Computed properties of LaNi4Al2 (I4/mmm)

LaNi4Al2 was derived from LaPd4In2 (I4/mmm) by replacing In by Al, then replacing Pd by Ni.

We optimised the atoms and lattice with plane-wave r2SCAN in VASP, keeping the symmetry. For comparison we relaxed it with the machine-learned potential MACE-MPA-0 and BEEF-vdW (VASP).

Computing times, on virtual CPUs of a shared Intel Xeon server
Method | k-points | One run
r2SCAN (VASP) | 9×9×9 | not given
BEEF-vdW (VASP) | 9×9×9 | not given
MACE-MPA-0 | n/a | under 1 s on 1 CPU
PBEsol+DMFT (w2dynamics) | 8×8×8 | 14 min on 4 CPUs
One run is the wall time to compute the 7-atom cell from scratch, at fixed geometry with those k-points, plus any analysis of its bands, orbitals and charges, which differs between methods. DMFT's k-points and times are for primitive cells, which can have fewer atoms, and one run covers its bands and all the iterations of its loop.

The properties listed below are for a state with no moment on Ni. BEEF-vdW is a GGA with nonlocal correlation for dispersion forces, fitted with surface chemistry in mind. The density of states is a broadened average over interpolated bands, and can be 20% or more from the value at the Fermi level itself.

The crystal is tetragonal, I4/mmm (No. 139), with a = 6.219 Å, c = 5.205 Å. Its sites are Ni 8h (0.305, 0.305, 0); Al 4d (0, 1/2, 1/4); La 2a (0, 0, 0).

Formation energy (eV/atom): r2SCAN gives −0.462, MACE-MPA-0 gives −0.473, BEEF-vdW gives −0.500
Volume per atom (Å³): r2SCAN gives 14.38, MACE-MPA-0 gives 14.71, BEEF-vdW gives 14.95
Bulk modulus (GPa): MACE-MPA-0 gives 108
Density of states at E_F (states/eV per atom): r2SCAN gives 0.60, BEEF-vdW gives 0.63

It has no band gap in r2SCAN, and the states at the Fermi level are mainly Ni d. Dynamical mean-field theory (PBEsol+DMFT in w2dynamics; U = 8.5 eV and J = 0.93 eV on Ni d; no 4f states) describes the paramagnet at 600 K. Such results depend on U and J. The paramagnet is a Fermi liquid. It has a mass enhancement of 1.3 and no large unscreened d moment.

At 0 K, MACE-MPA-0 finds no imaginary vibration in a supercell of 56 atoms.